Computed properties of TiMo3Se5Te3 (Cm)

The starting structure is that of MoSe2 (P6_3/mmc), with 3/8 of the Se replaced by Te and 1/4 of the Mo replaced by Ti in one ordered arrangement.

Method
The geometry is from r2SCAN+D3(BJ) (VASP, 450 eV cutoff) under symmetry constraints. Values from rev-vdW-DF2 (VASP) follow a separate relaxation.

Computing times, on virtual CPUs of a shared AMD EPYC server
Method | k-points | One run
r2SCAN+D3(BJ) (VASP) | 9×5×9 | not given
r2SCAN+D3(BJ) (GPAW) | 9×5×9 | 85 min on 8 CPUs
rev-vdW-DF2 (VASP) | 9×5×9 | not given
OFR2 (VASP) | 9×5×9 | not given
One run is the wall time to compute the 12-atom cell from scratch, at fixed geometry with those k-points, plus any analysis of its bands, orbitals and charges, which differs between methods.

The density of states is a broadened average over interpolated bands, and can be 20% or more from the value at the Fermi level itself. The k-mesh alone can make changes of about 3% in the density of states, so its trend here is hardly resolved.

Structure
{"space_group": "Cm (No. 8)", "abc_angstrom": [27.753, 3.335, 5.999], "angles": [90, 101.76, 90], "sites": [["Ti", "2a", 0.6232, 0, 0.9666], ["Se", "2a", 0.9371, 0, 0.2769], ["Se", "2a", 0.4389, 0, 0.7791], ["Se", "2a", 0.6839, 0, 0.339], ["Se", "2a", 0.3184, 0, 0.6641], ["Se", "2a", 0.562, 0, 0.2228], ["Mo", "2a", 0.3783, 0, 0.0476], ["Mo", "2a", 0.8787, 0, 0.5584], ["Mo", "2a", 0.1228, 0, 0.4341], ["Te", "2a", 0.1924, 0, 0.8405], ["Te", "2a", 0.8103, 0, 0.1596], ["Te", "2a", 0.0539, 0, 0.7113]]}

Properties
Property | r2SCAN+D3(BJ) | rev-vdW-DF2
Formation energy (eV/atom) | −0.622 | −0.559
Volume per atom (Å³) | 22.65 | 22.61
Density of states within 0.4 eV of E_F (states/eV per atom) | 0.37 | 0.39

It has no band gap in r2SCAN+D3(BJ), and the states at the Fermi level are mainly Mo d and Ti d.